Crystal record: Mn2PbSn2 (Cmce)

The starting structure is that of Ti2Sn3 (Cmce), with Ti replaced by Mn, and the Sn on one of its sites replaced by Pb.

VASP relaxed the atoms and the lattice in PBE, with PBE PAW potentials (Mn_pv, Sn_d, Pb_d), a 520 eV cutoff, Gaussian smearing of 0.1 eV and 5×5×4 k-points along the computed cell's own vectors. The spins are collinear and spin–orbit coupling is left out, so no moment has an orbital part. An atom's moment is the part within a sphere round it, so the atoms' moments needn't add up to the cell's. In a test, such moments on V to Ni lay typically 0.2 to 0.4 μB from measured ordered moments. In a test, a search of spin orders like the one below ended with antiparallel spins for three in four known antiferromagnets, and with parallel ones for seven in eight ferromagnets.

Computing times, on virtual CPUs of a shared server
Method | k-points | Work | Runs | Total CPU time
PBE (VASP) | 5×5×4 | 1 cell of 20 atoms, relaxed | 5 | 11 h
A total includes any relaxation, mostly from another method's geometry, and further runs for band edges, spin states, other properties or references, whose cells and meshes can differ.

The PBE formation energy is against the pure elements, each relaxed by the same method, and has no fitted corrections. In a test on known compounds, such values lay typically 0.05 eV per atom from measured enthalpies, and over 0.18 in one case of ten.

The crystal is orthorhombic (Cmce). Its 20-atom cell in extended XYZ format, in Å:
20
Lattice="3.0421 -10.1781 0 3.0421 10.1781 0 0 0 6.8388" pbc="T T T"
Mn 3.042 8.583 3.171
Mn 4.563 3.108 1.71
Mn 4.563 -3.108 5.129
Mn 1.521 -3.108 5.129
Mn 3.042 -1.595 0.248
Mn 1.521 3.108 1.71
Mn 3.042 -8.583 3.667
Mn 3.042 1.595 6.591
Sn 3.042 -7.78 6.34
Sn 4.563 -0.328 5.129
Sn 3.042 7.78 0.499
Sn 3.042 2.398 3.918
Sn 4.563 0.328 1.71
Sn 1.521 -0.328 5.129
Sn 1.521 0.328 1.71
Sn 3.042 -2.398 2.921
Pb 3.042 5.633 2.927
Pb 3.042 -4.545 0.493
Pb 3.042 4.545 6.346
Pb 3.042 -5.633 3.912

Spin moments in μB, in the same order of atoms:
PBE: 3.19 3.30 3.30 3.30 3.19 3.30 3.19 3.19 −0.11 −0.10 −0.11 −0.11 −0.10 −0.10 −0.10 −0.11 −0.04 −0.04 −0.04 −0.04

Net spin moment of the 20-atom cell: PBE gives 25.26 μB
Formation energy: PBE gives 0.193 eV/atom
Volume: PBE gives 21.18 Å³ per atom

In PBE the state given has parallel spins, and no gap or one of under 0.1 eV. Its spins started with sizes of 4 μB on Mn. The crystal was first relaxed from a start with parallel spins, and two other patterns of signs were then tried at that geometry. The first state is the one given. The nearest other had antiparallel spins that cancel, and lay 88 meV per atom of Mn above it. An order that wasn't tried may lie lower. The relaxation kept the symmetry of the atoms and their starting spins. Any distortions of under 0.02 Å were then averaged out.

As the formation energy is positive, the crystal is unstable against its elements in this method.